Relaxed structures: Ga3NAs2

Films of Ga3NAs2 with (100) faces were cut to different thicknesses. Each has the bulk's composition, and bare surfaces. Indices refer to the conventional cell of the ordered crystal (I-4m2). The in-plane lattice was held at the bulk's, and all atoms relaxed.

The (100) surface of Ga3NAs2 (I-4m2), 3.8 Å film, relaxed in PBE (VASP):
12
Lattice="3.8015 0 0 0 15.917 0 0 0 14.9008" pbc="T T F"
As 1.901 12.898 5.559
As 1.901 3.427 5.745
Ga 0 14.311 5.978
N 0 0.251 6.134
Ga 1.901 1.028 6.097
Ga 0 3.898 7.158
Ga 1.901 11.857 7.742
N 1.901 8.209 8.767
Ga 0 8.987 8.804
Ga 1.901 6.353 8.923
As 0 11.386 9.156
As 0 4.939 9.342

The (100) surface of Ga3NAs2 (I-4m2), 5.7 Å film, relaxed in PBE (VASP):
18
Lattice="3.8015 0 0 0 15.917 0 0 0 16.8015" pbc="T T F"
As 1.901 2.283 6.097
As 1.901 13.551 6.139
Ga 0 3.607 6.75
N 1.901 8.065 6.729
Ga 0 8.807 6.789
Ga 0 14.815 6.915
N 0 0.172 8.401
Ga 1.901 1.219 8.401
As 0 5.447 8.401
Ga 1.901 7.018 8.401
As 0 10.78 8.401
Ga 1.901 12.381 8.401
Ga 0 14.815 9.887
Ga 0 8.807 10.012
Ga 0 3.607 10.052
N 1.901 8.065 10.072
As 1.901 2.283 10.705
As 1.901 13.551 10.662

The (100) surface of Ga3NAs2 (I-4m2), 7.6 Å film, relaxed in PBE (VASP):
24
Lattice="3.8015 0 0 0 15.917 0 0 0 18.7023" pbc="T T F"
As 1.901 13.845 6.15
As 1.901 2.164 6.323
N 1.901 7.952 6.633
Ga 0 8.627 6.614
Ga 0 3.498 6.957
Ga 0 14.886 7.237
As 0 10.663 8.022
Ga 1.901 12.198 8.004
Ga 1.901 6.946 8.287
As 0 5.407 8.454
Ga 1.901 1.2 8.647
N 0 0.157 8.763
N 1.901 8.116 9.939
Ga 0 9.158 10.055
As 1.901 13.366 10.248
Ga 0 14.905 10.415
As 1.901 2.704 10.68
Ga 0 4.239 10.698
Ga 1.901 6.928 11.465
Ga 1.901 11.457 11.745
Ga 1.901 0.669 12.088
N 0 15.911 12.069
As 0 10.122 12.38
As 0 5.887 12.553
